Relaxed structures: TaW3S3Se5

One point defect at a time was put into TaW3S3Se5: S vacancy (site 1 of 3); Se-on-S antisite (site 1 of 3); W vacancy (next to 1 S and 5 Se). The perfect cell has 24 atoms. Its lattice was held, and the atoms relaxed.

TaW3S3Se5 (Pm), relaxed in r2SCAN+D3(BJ):
{"group": "Pm", "cell": {"a": 5.695, "b": 3.29, "c": 12.737, "beta": 90.43}, "sites": [["S", "1a", 0.1687, 0, 0.6276], ["S", "1a", 0.1723, 0, 0.8712], ["S", "1b", 0.3365, 0.5, 0.371], ["Se", "1a", 0.8334, 0, 0.1232], ["Se", "1a", 0.8374, 0, 0.3835], ["Se", "1b", 0.3318, 0.5, 0.1201], ["Se", "1b", 0.6572, 0.5, 0.6183], ["Se", "1b", 0.6622, 0.5, 0.8804], ["Ta", "1a", 0.8422, 0, 0.7492], ["W", "1a", 0.1719, 0, 0.2529], ["W", "1b", 0.3221, 0.5, 0.7494], ["W", "1b", 0.6644, 0.5, 0.253]]}

TaW3S3Se5 (Pm), relaxed in rVV10:
{"group": "Pm", "cell": {"a": 5.784, "b": 3.34, "c": 12.848, "beta": 90.59}, "sites": [["S", "1a", 0.1669, 0, 0.6269], ["S", "1a", 0.1719, 0, 0.8717], ["S", "1b", 0.3382, 0.5, 0.372], ["Se", "1a", 0.8337, 0, 0.1221], ["Se", "1a", 0.8393, 0, 0.3852], ["Se", "1b", 0.3317, 0.5, 0.1187], ["Se", "1b", 0.6557, 0.5, 0.6167], ["Se", "1b", 0.6625, 0.5, 0.8819], ["Ta", "1a", 0.8404, 0, 0.7491], ["W", "1a", 0.1731, 0, 0.2532], ["W", "1b", 0.3217, 0.5, 0.7493], ["W", "1b", 0.6651, 0.5, 0.2532]]}

TaW3S3Se5 (Pm), relaxed in r2SCAN+rVV10:
{"group": "Pm", "cell": {"a": 5.702, "b": 3.293, "c": 12.801, "beta": 90.43}, "sites": [["S", "1a", 0.3363, 0, 0.3706], ["S", "1b", 0.1689, 0.5, 0.628], ["S", "1b", 0.1726, 0.5, 0.8706], ["Se", "1a", 0.3315, 0, 0.1207], ["Se", "1a", 0.6575, 0, 0.6188], ["Se", "1a", 0.6625, 0, 0.8799], ["Se", "1b", 0.8331, 0.5, 0.1238], ["Se", "1b", 0.8371, 0.5, 0.383], ["Ta", "1b", 0.8421, 0.5, 0.7492], ["W", "1a", 0.3225, 0, 0.7494], ["W", "1a", 0.6641, 0, 0.253], ["W", "1b", 0.1716, 0.5, 0.253]]}

A neutral S vacancy (site 1 of 3) in TaW3S3Se5 (Pm), 24-atom cell, relaxed in r2SCAN+D3(BJ):
23
Lattice="0 6.5798 0 -5.6951 3.2899 -0.0206 0.0494 3.2899 12.7367" pbc="T T T"
Se -1.869 1.646 1.535
Se -1.869 4.934 1.535
Se -4.728 3.29 1.563
Se -4.73 6.58 1.565
W -0.955 3.29 3.233
W -3.758 4.935 3.22
W -0.954 6.58 3.23
W -3.758 8.225 3.22
S -1.886 4.935 4.731
S -1.886 8.224 4.731
Se -4.738 6.58 4.88
Se -4.737 9.87 4.877
Se -3.712 4.907 7.879
S -0.934 6.58 7.877
Se -3.712 8.252 7.879
S -0.977 3.29 8.024
W -1.77 5.051 9.532
Ta -4.751 6.58 9.515
W -1.77 8.109 9.532
Ta -4.913 9.87 9.528
S -0.97 9.87 11.043
Se -3.718 8.213 11.183
Se -3.718 11.527 11.183

A neutral S vacancy (site 1 of 3) in TaW3S3Se5 (Pm), 24-atom cell, relaxed in rVV10:
23
Lattice="0 6.6805 0 -5.7838 3.3402 -0.0287 0.068 3.3402 12.8478" pbc="T T T"
Se -1.896 1.671 1.525
Se -1.896 5.009 1.525
Se -4.801 3.34 1.552
Se -4.804 6.68 1.555
W -3.817 5.01 3.243
W -3.817 8.351 3.243
W -0.972 3.34 3.262
W -0.971 6.68 3.259
S -1.919 5.011 4.779
S -1.919 8.35 4.779
Se -4.816 6.68 4.935
Se -4.815 10.021 4.932
Se -3.75 4.983 7.93
S -0.928 6.68 7.934
Se -3.75 8.378 7.93
S -0.966 3.34 8.086
W -1.776 5.124 9.615
Ta -4.805 6.68 9.593
W -1.776 8.237 9.615
Ta -4.975 10.021 9.606
S -0.966 10.021 11.15
Se -3.76 8.341 11.295
Se -3.76 11.701 11.295

A neutral S vacancy (site 1 of 3) in TaW3S3Se5 (Pm), 24-atom cell, relaxed in r2SCAN+rVV10:
23
Lattice="0 6.5853 0 -5.7021 3.2927 -0.0209 0.05 3.2927 12.8011" pbc="T T T"
Se -1.871 1.647 1.55
Se -4.733 3.293 1.578
Se -1.871 4.938 1.55
Se -4.734 6.585 1.581
W -0.955 3.293 3.25
W -3.762 4.939 3.236
W -0.954 6.585 3.247
W -3.762 8.232 3.236
S -1.888 4.94 4.749
S -1.888 8.231 4.749
Se -4.742 6.585 4.898
Se -4.742 9.878 4.895
Se -3.717 4.912 7.924
S -0.935 6.585 7.923
Se -3.717 8.259 7.924
S -0.979 3.293 8.072
W -1.774 5.057 9.58
Ta -4.757 6.585 9.561
W -1.774 8.113 9.58
Ta -4.918 9.878 9.574
S -0.971 9.878 11.089
Se -3.725 8.219 11.232
Se -3.725 11.537 11.232

A neutral Se-on-S antisite (site 1 of 3) in TaW3S3Se5 (Pm), 24-atom cell, relaxed in r2SCAN+D3(BJ):
24
Lattice="0 6.5798 0 -5.6951 3.2899 -0.0206 0.0494 3.2899 12.7367" pbc="T T T"
Se -1.894 1.642 1.535
Se -1.894 4.938 1.535
Se -4.749 3.29 1.561
Se -4.746 6.58 1.563
W -0.975 3.29 3.225
W -3.78 4.934 3.219
W -0.975 6.58 3.23
W -3.78 8.226 3.219
S -1.906 4.934 4.729
S -1.906 8.226 4.729
Se -4.759 6.58 4.874
Se -4.759 9.87 4.878
Se -3.705 4.939 7.829
Se -3.705 8.22 7.829
S -0.911 3.29 7.945
S -0.929 6.58 8.017
W -1.801 4.883 9.516
Ta -4.754 6.58 9.497
W -1.801 8.277 9.516
Ta -4.716 9.87 9.496
S -0.922 9.87 11.084
Se -0.93 6.58 11.209
Se -3.725 8.223 11.18
Se -3.725 11.517 11.18

A neutral Se-on-S antisite (site 1 of 3) in TaW3S3Se5 (Pm), 24-atom cell, relaxed in rVV10:
24
Lattice="0 6.6805 0 -5.7838 3.3402 -0.0287 0.068 3.3402 12.8478" pbc="T T T"
Se -1.922 1.666 1.53
Se -1.922 5.014 1.53
Se -4.824 3.34 1.555
Se -4.82 6.68 1.557
W -3.84 5.009 3.247
W -3.84 8.352 3.247
W -0.994 3.34 3.258
W -0.993 6.68 3.262
S -1.94 5.009 4.781
S -1.94 8.352 4.781
Se -4.839 6.68 4.934
Se -4.839 10.021 4.938
Se -3.742 5.015 7.868
Se -3.742 8.346 7.868
S -0.904 3.34 8.006
S -0.919 6.68 8.073
W -1.813 4.963 9.592
Ta -4.801 6.68 9.569
W -1.813 8.398 9.592
Ta -4.767 10.021 9.568
S -0.919 10.021 11.179
Se -0.924 6.68 11.322
Se -3.767 8.349 11.288
Se -3.767 11.693 11.288

A neutral Se-on-S antisite (site 1 of 3) in TaW3S3Se5 (Pm), 24-atom cell, relaxed in r2SCAN+rVV10:
24
Lattice="0 6.5853 0 -5.7021 3.2927 -0.0209 0.05 3.2927 12.8011" pbc="T T T"
Se -1.894 1.643 1.551
Se -4.753 3.293 1.577
Se -1.894 4.942 1.551
Se -4.75 6.585 1.578
W -0.975 3.293 3.243
W -3.783 4.938 3.236
W -0.974 6.585 3.247
W -3.783 8.233 3.236
S -1.907 4.938 4.747
S -1.907 8.233 4.747
Se -4.764 6.585 4.893
Se -4.764 9.878 4.897
Se -3.711 4.943 7.873
Se -3.711 8.227 7.873
S -0.914 3.293 7.991
S -0.931 6.585 8.065
Ta -4.761 6.585 9.543
Ta -4.72 9.878 9.543
W -1.806 4.886 9.563
W -1.806 8.285 9.563
S -0.924 9.878 11.132
Se -3.731 8.229 11.229
Se -3.731 11.527 11.229
Se -0.933 6.585 11.256

A neutral W vacancy (next to 1 S and 5 Se) in TaW3S3Se5 (Pm), 24-atom cell, relaxed in r2SCAN+D3(BJ):
23
Lattice="0 6.5798 0 -5.6951 3.2899 -0.0206 0.0494 3.2899 12.7367" pbc="T T T"
Se -1.465 4.935 1.271
Se -1.826 1.645 1.551
Se -4.597 3.4 1.693
Se -4.597 6.469 1.693
W -0.965 3.392 3.223
W -0.965 6.478 3.223
W -3.804 8.225 3.159
S -2.221 4.935 4.4
S -1.903 8.225 4.656
Se -4.929 6.824 4.962
Se -4.929 9.625 4.962
Se -3.729 4.935 7.828
Se -3.709 8.225 7.89
S -0.932 3.3 8.02
S -0.932 6.57 8.02
W -1.858 4.935 9.547
Ta -4.73 6.545 9.541
Ta -4.73 9.904 9.541
W -1.797 8.225 9.561
S -0.938 6.559 11.085
S -0.938 9.891 11.085
Se -3.735 8.225 11.212
Se -3.743 11.515 11.259

A neutral W vacancy (next to 1 S and 5 Se) in TaW3S3Se5 (Pm), 24-atom cell, relaxed in rVV10:
23
Lattice="0 6.6805 0 -5.7838 3.3402 -0.0287 0.068 3.3402 12.8478" pbc="T T T"
Se -1.494 5.01 1.268
Se -1.868 1.67 1.552
Se -4.684 3.447 1.681
Se -4.684 6.574 1.681
W -3.873 8.351 3.192
W -0.987 3.436 3.265
W -0.987 6.585 3.265
S -2.258 5.01 4.451
S -1.953 8.351 4.714
Se -5 6.875 5.006
Se -5 9.826 5.006
Se -3.757 5.01 7.889
Se -3.739 8.351 7.929
S -0.921 3.343 8.071
S -0.921 6.678 8.071
W -1.837 5.01 9.624
Ta -4.793 6.663 9.615
W -1.803 8.351 9.64
Ta -4.793 10.039 9.615
S -0.932 6.665 11.194
S -0.932 10.036 11.194
Se -3.77 8.351 11.324
Se -3.774 11.691 11.349

A neutral W vacancy (next to 1 S and 5 Se) in TaW3S3Se5 (Pm), 24-atom cell, relaxed in r2SCAN+rVV10:
23
Lattice="0 6.5853 0 -5.7021 3.2927 -0.0209 0.05 3.2927 12.8011" pbc="T T T"
Se -1.468 4.939 1.284
Se -1.827 1.646 1.566
Se -4.603 3.402 1.709
Se -4.603 6.476 1.709
W -0.966 3.396 3.238
W -0.966 6.482 3.238
W -3.806 8.232 3.173
S -2.226 4.939 4.413
S -1.903 8.232 4.67
Se -4.935 6.833 4.979
Se -4.935 9.63 4.979
Se -3.735 4.939 7.871
Se -3.714 8.232 7.941
S -0.933 3.306 8.07
S -0.933 6.572 8.07
W -1.867 4.939 9.596
Ta -4.732 6.544 9.59
W -1.795 8.232 9.609
Ta -4.732 9.919 9.59
S -0.939 6.562 11.133
S -0.939 9.901 11.133
Se -3.739 8.232 11.258
Se -3.748 11.524 11.316
